Relaxed structures: Rb2NiF4

In Rb2NiF4, one Ni atom in 4 was replaced by Al, Fe or Cu. All runs used one cell of 28 atoms, in which the atoms and the lattice relaxed.

Rb2NiF4 (I4/mmm), spin-polarized, relaxed in r2SCAN:
{"group": "I4/mmm", "cell": {"a": 4.075, "c": 13.692}, "sites": [["F", "4c", 0, 0.5, 0], ["F", "4e", 0, 0, 0.1457], ["Ni", "2a", 0, 0, 0], ["Rb", "4e", 0, 0, 0.3535]]}

Rb2NiF4 (I4/mmm), spin-polarized, relaxed in r2SCAN+rVV10:
{"group": "I4/mmm", "cell": {"a": 4.049, "c": 13.581}, "sites": [["F", "4c", 0, 0.5, 0], ["F", "4e", 0, 0, 0.1467], ["Ni", "2a", 0, 0, 0], ["Rb", "4e", 0, 0, 0.3529]]}

Al substituting for Ni in Rb2NiF4 (I4/mmm), 1 in 4, spin-polarized, relaxed in r2SCAN:
{"group": "C2/m", "cell": {"a": 11.697, "b": 11.705, "c": 7.36, "beta": 113.37}, "sites": [["Al", "2a", 0, 0, 0], ["F", "4i", 0.0677, 0, 0.2725], ["F", "4i", 0.0745, 0.5, 0.2966], ["F", "8j", 0.1094, 0.1092, 0.9999], ["F", "8j", 0.1239, 0.3768, 0.0005], ["F", "8j", 0.1762, 0.2493, 0.7052], ["Ni", "2b", 0, 0.5, 0], ["Ni", "4e", 0.25, 0.25, 0], ["Rb", "4i", 0.1739, 0.5, 0.7115], ["Rb", "4i", 0.1809, 0, 0.7077], ["Rb", "8j", 0.0725, 0.2539, 0.2902]]}

Al substituting for Ni in Rb2NiF4 (I4/mmm), 1 in 4, spin-polarized, relaxed in PBEsol:
{"group": "C2/m", "cell": {"a": 11.69, "b": 11.69, "c": 7.316, "beta": 113.67}, "sites": [["Al", "2a", 0, 0, 0], ["F", "4i", 0.0695, 0, 0.2749], ["F", "4i", 0.0746, 0.5, 0.2976], ["F", "8j", 0.1098, 0.1099, 0.9991], ["F", "8j", 0.1259, 0.3747, 0.001], ["F", "8j", 0.1756, 0.2496, 0.7058], ["Ni", "2b", 0, 0.5, 0], ["Ni", "4e", 0.25, 0.25, 0], ["Rb", "4i", 0.1734, 0.5, 0.7137], ["Rb", "4i", 0.1823, 0, 0.71], ["Rb", "8j", 0.0725, 0.255, 0.2888]]}

Al substituting for Ni in Rb2NiF4 (I4/mmm), 1 in 4, spin-polarized, relaxed in r2SCAN+rVV10:
{"group": "C2/m", "cell": {"a": 11.6, "b": 11.609, "c": 7.316, "beta": 113.4}, "sites": [["Al", "2a", 0, 0, 0], ["F", "4i", 0.0687, 0, 0.2739], ["F", "4i", 0.0754, 0.5, 0.2981], ["F", "8j", 0.1099, 0.1098, 0.9994], ["F", "8j", 0.1241, 0.3767, 0.0004], ["F", "8j", 0.1758, 0.2492, 0.7033], ["Ni", "2b", 0, 0.5, 0], ["Ni", "4e", 0.25, 0.25, 0], ["Rb", "4i", 0.1735, 0.5, 0.7106], ["Rb", "4i", 0.1801, 0, 0.7054], ["Rb", "8j", 0.0729, 0.2539, 0.2911]]}

Fe substituting for Ni in Rb2NiF4 (I4/mmm), 1 in 4, spin-polarized, relaxed in r2SCAN:
{"group": "C2/m", "cell": {"a": 11.633, "b": 11.632, "c": 7.414, "beta": 113.1}, "sites": [["F", "4i", 0.0726, 0, 0.2907], ["F", "4i", 0.0731, 0.5, 0.2924], ["F", "8j", 0.1244, 0.3756, 0], ["F", "8j", 0.1282, 0.1281, 0], ["F", "8j", 0.1766, 0.25, 0.7064], ["Fe", "2a", 0, 0, 0], ["Ni", "2b", 0, 0.5, 0], ["Ni", "4e", 0.25, 0.25, 0], ["Rb", "4i", 0.1754, 0.5, 0.709], ["Rb", "4i", 0.1791, 0, 0.7092], ["Rb", "8j", 0.0729, 0.2518, 0.2916]]}

Fe substituting for Ni in Rb2NiF4 (I4/mmm), 1 in 4, spin-polarized, relaxed in PBEsol:
{"group": "C2/m", "cell": {"a": 11.603, "b": 11.602, "c": 7.368, "beta": 113.18}, "sites": [["F", "4i", 0.0722, 0, 0.2892], ["F", "4i", 0.0736, 0.5, 0.294], ["F", "8j", 0.1249, 0.3751, 0], ["F", "8j", 0.1261, 0.126, 0], ["F", "8j", 0.1765, 0.2499, 0.706], ["Fe", "2a", 0, 0, 0], ["Ni", "2b", 0, 0.5, 0], ["Ni", "4e", 0.25, 0.25, 0], ["Rb", "4i", 0.1746, 0.5, 0.7115], ["Rb", "4i", 0.1811, 0, 0.7115], ["Rb", "8j", 0.0724, 0.2532, 0.2897]]}

Fe substituting for Ni in Rb2NiF4 (I4/mmm), 1 in 4, spin-polarized, relaxed in r2SCAN+rVV10:
{"group": "C2/m", "cell": {"a": 11.555, "b": 11.554, "c": 7.359, "beta": 113.11}, "sites": [["F", "4i", 0.0733, 0, 0.2932], ["F", "4i", 0.0736, 0.5, 0.2943], ["F", "8j", 0.1245, 0.3756, 0.9999], ["F", "8j", 0.1281, 0.128, 0.0001], ["F", "8j", 0.1761, 0.2499, 0.7045], ["Fe", "2a", 0, 0, 0], ["Ni", "2b", 0, 0.5, 0], ["Ni", "4e", 0.25, 0.25, 0], ["Rb", "4i", 0.1752, 0.5, 0.7076], ["Rb", "4i", 0.1787, 0, 0.7081], ["Rb", "8j", 0.0732, 0.2517, 0.2928]]}

Cu substituting for Ni in Rb2NiF4 (I4/mmm), 1 in 4, spin-polarized, relaxed in r2SCAN:
{"group": "C2/m", "cell": {"a": 11.628, "b": 11.626, "c": 7.386, "beta": 113.2}, "sites": [["Cu", "2a", 0, 0, 0], ["F", "4i", 0.0694, 0, 0.279], ["F", "4i", 0.0739, 0.5, 0.2932], ["F", "8j", 0.1246, 0.3757, 0], ["F", "8j", 0.1287, 0.1283, 0], ["F", "8j", 0.1763, 0.2495, 0.7054], ["Ni", "2b", 0, 0.5, 0], ["Ni", "4e", 0.25, 0.25, 0], ["Rb", "4i", 0.1762, 0.5, 0.7093], ["Rb", "4i", 0.1783, 0, 0.7088], ["Rb", "8j", 0.0727, 0.2511, 0.2905]]}

Cu substituting for Ni in Rb2NiF4 (I4/mmm), 1 in 4, spin-polarized, relaxed in PBEsol:
{"group": "C2/m", "cell": {"a": 11.594, "b": 11.592, "c": 7.342, "beta": 113.25}, "sites": [["Cu", "2a", 0, 0, 0], ["F", "4i", 0.0706, 0, 0.2839], ["F", "4i", 0.0736, 0.5, 0.293], ["F", "8j", 0.1245, 0.3757, 0], ["F", "8j", 0.1301, 0.1298, 0.0001], ["F", "8j", 0.1766, 0.2496, 0.7064], ["Ni", "2b", 0, 0.5, 0], ["Ni", "4e", 0.25, 0.25, 0], ["Rb", "4i", 0.1771, 0.5, 0.7111], ["Rb", "4i", 0.1785, 0, 0.7112], ["Rb", "8j", 0.0722, 0.2507, 0.2887]]}

Cu substituting for Ni in Rb2NiF4 (I4/mmm), 1 in 4, spin-polarized, relaxed in r2SCAN+rVV10:
{"group": "C2/m", "cell": {"a": 11.548, "b": 11.546, "c": 7.331, "beta": 113.22}, "sites": [["Cu", "2a", 0, 0, 0], ["F", "4i", 0.07, 0, 0.2814], ["F", "4i", 0.0743, 0.5, 0.2951], ["F", "8j", 0.1247, 0.3757, 0.0002], ["F", "8j", 0.1285, 0.128, 0.9998], ["F", "8j", 0.1758, 0.2495, 0.7035], ["Ni", "2b", 0, 0.5, 0], ["Ni", "4e", 0.25, 0.25, 0], ["Rb", "4i", 0.176, 0.5, 0.7082], ["Rb", "4i", 0.1777, 0, 0.7068], ["Rb", "8j", 0.0729, 0.251, 0.2915]]}
